Relaxed structures: Ba3NbFe2O9

In Ba3NbFe2O9, one Fe atom in 4 was replaced by Mn, Co or Rh. All runs used one cell of 30 atoms, in which the atoms and the lattice relaxed.

Mn substituting for Fe in Ba3NbFe2O9 (P-3m1), 1 in 4, spin-polarized, relaxed in r2SCAN:
30
Lattice="5.6686 0 0 -2.8343 4.9091 0 0 0 13.9197" pbc="T T T"
Ba 0 0 0
O 2.834 0.004 0.013
O 1.421 2.452 0.013
O 4.248 2.452 0.013
Fe 2.834 1.636 1.098
Ba 0 3.273 2.288
O 1.404 0.811 2.352
O 4.265 0.811 2.352
O 2.834 3.288 2.352
Nb 0 0 3.489
Ba 2.834 1.636 4.685
O 0 1.653 4.657
O -1.403 4.083 4.657
O 1.403 4.083 4.657
Mn 0 3.273 5.842
O -1.373 2.48 6.915
O 1.373 2.48 6.915
O 0 4.858 6.915
Ba 0 0 6.954
Fe 2.834 1.636 8.048
Ba 0 3.273 9.22
O 1.406 0.812 9.285
O 4.263 0.812 9.285
O 2.834 3.286 9.285
Nb 0 0 10.426
O 0 1.632 11.602
Ba 2.834 1.636 11.633
O -1.421 4.093 11.602
O 1.421 4.093 11.602
Fe 0 3.273 12.796

Mn substituting for Fe in Ba3NbFe2O9 (P-3m1), 1 in 4, spin-polarized, relaxed in PBEsol:
30
Lattice="5.607 0 0 -2.8035 4.8558 0 0 0 13.7664" pbc="T T T"
Ba 0 0 0.004
Fe 2.804 1.619 1.06
Ba 0 3.237 2.245
O 1.395 0.805 2.298
O 4.212 0.805 2.298
O 2.804 3.245 2.298
Nb 0 0 3.435
O 0 1.64 4.605
Ba 2.804 1.619 4.629
O -1.384 4.036 4.605
O 1.384 4.036 4.605
Mn 0 3.237 5.765
Ba 0 0 6.884
O -1.366 2.449 6.851
O 1.366 2.449 6.851
O 0 4.814 6.851
Fe 2.804 1.619 7.956
Ba 0 3.237 9.123
O 1.392 0.803 9.206
O 4.216 0.803 9.206
O 2.804 3.249 9.206
Nb 0 0 10.34
O 0 1.643 11.512
Ba 2.804 1.619 11.509
O -1.38 4.034 11.512
O 1.38 4.034 11.512
Fe 0 3.237 12.674
O -1.369 2.447 13.741
O 1.369 2.447 13.741
O 0 4.817 13.741

Co substituting for Fe in Ba3NbFe2O9 (P-3m1), 1 in 4, spin-polarized, relaxed in PBEsol:
30
Lattice="5.5914 0 0 -2.7957 4.8423 0 0 0 13.7238" pbc="T T T"
Ba 0 0 0.002
O 2.796 0.037 0.025
O 1.43 2.403 0.025
O 4.162 2.403 0.025
Fe 2.796 1.614 1.097
O 1.421 0.82 2.255
O 4.171 0.82 2.255
Ba 0 3.228 2.263
O 2.796 3.202 2.255
Nb 0 0 3.446
O 0 1.606 4.565
Ba 2.796 1.614 4.624
O -1.405 4.039 4.565
O 1.405 4.039 4.565
Co 0 3.228 5.798
Ba 0 0 6.855
O 2.796 0.055 6.901
O 1.446 2.394 6.901
O 4.146 2.394 6.901
Fe 2.796 1.614 7.921
O 1.419 0.819 9.121
O 4.172 0.819 9.121
Ba 0 3.228 9.102
O 2.796 3.204 9.121
Nb 0 0 10.282
O 0 1.609 11.427
O -1.403 4.038 11.427
O 1.403 4.038 11.427
Ba 2.796 1.614 11.475
Fe 0 3.228 12.661

Co substituting for Fe in Ba3NbFe2O9 (P-3m1), 1 in 4, spin-polarized, relaxed in r2SCAN (second run):
30
Lattice="5.658 0 0 -2.829 4.9 0 0 0 13.911" pbc="T T T"
Ba 0 0 0.001
O -1.414 2.45 0
O 1.414 2.45 0
O 0 4.899 0
Fe 2.829 1.633 1.124
O 1.418 0.819 2.307
O 4.24 0.819 2.307
Ba 0 3.267 2.282
O 2.829 3.263 2.307
Nb 0 0 3.504
O 0 1.621 4.623
O -1.426 4.09 4.623
O 1.426 4.09 4.623
Ba 2.829 1.633 4.679
Co 0 3.267 5.826
Ba 0 0 6.949
O 2.829 0.024 6.979
O 1.435 2.438 6.979
O 4.223 2.438 6.979
Fe 2.829 1.633 8.002
Ba 0 3.267 9.226
O 1.409 0.813 9.293
O 4.249 0.813 9.293
O 2.829 3.274 9.293
Nb 0 0 10.415
O 0 1.635 11.603
Ba 2.829 1.633 11.626
O -1.413 4.082 11.603
O 1.413 4.082 11.603
Fe 0 3.267 12.793

Rh substituting for Fe in Ba3NbFe2O9 (P-3m1), 1 in 4, spin-polarized, relaxed in r2SCAN:
30
Lattice="5.6882 0 0 -2.8441 4.9262 0 0 0 13.9738" pbc="T T T"
O 2.844 0.008 0.012
O 1.429 2.459 0.012
O 4.26 2.459 0.012
Fe 2.844 1.642 1.085
O 1.414 0.816 2.335
O 4.275 0.816 2.335
Ba 0 3.284 2.266
O 2.844 3.294 2.335
Nb 0 0 3.461
O 0 1.625 4.637
O -1.437 4.114 4.637
O 1.437 4.114 4.637
Ba 2.844 1.642 4.691
Rh 0 3.284 5.84
Ba 0 0 6.984
O -1.417 2.466 6.988
O 1.417 2.466 6.988
O 0 4.92 6.988
Fe 2.844 1.642 8.08
Ba 0 3.284 9.272
O 1.401 0.809 9.362
O 4.287 0.809 9.362
O 2.844 3.308 9.362
Nb 0 0 10.462
O 0 1.647 11.675
Ba 2.844 1.642 11.684
O -1.418 4.103 11.675
O 1.418 4.103 11.675
Fe 0 3.284 12.824
Ba 0 0 13.956

Rh substituting for Fe in Ba3NbFe2O9 (P-3m1), 1 in 4, spin-polarized, relaxed in PBEsol:
30
Lattice="5.6312 0 0 -2.8156 4.8768 0 0 0 13.8307" pbc="T T T"
Fe 2.816 1.626 1.071
Ba 0 3.251 2.228
O 1.404 0.81 2.283
O 4.228 0.81 2.283
O 2.816 3.256 2.283
Nb 0 0 3.42
O 0 1.614 4.585
Ba 2.816 1.626 4.644
O -1.418 4.07 4.585
O 1.418 4.07 4.585
Rh 0 3.251 5.78
Ba 0 0 6.925
O -1.405 2.44 6.924
O 1.405 2.44 6.924
O 0 4.874 6.924
Fe 2.816 1.626 7.998
Ba 0 3.251 9.187
O 1.39 0.803 9.282
O 4.241 0.803 9.282
O 2.816 3.272 9.282
Nb 0 0 10.384
Ba 2.816 1.626 11.57
O 0 1.657 11.581
O -1.381 4.048 11.581
O 1.381 4.048 11.581
Fe 0 3.251 12.73
Ba 0 0 13.819
O -1.371 2.459 13.8
O 1.371 2.459 13.8
O 0 4.835 13.8
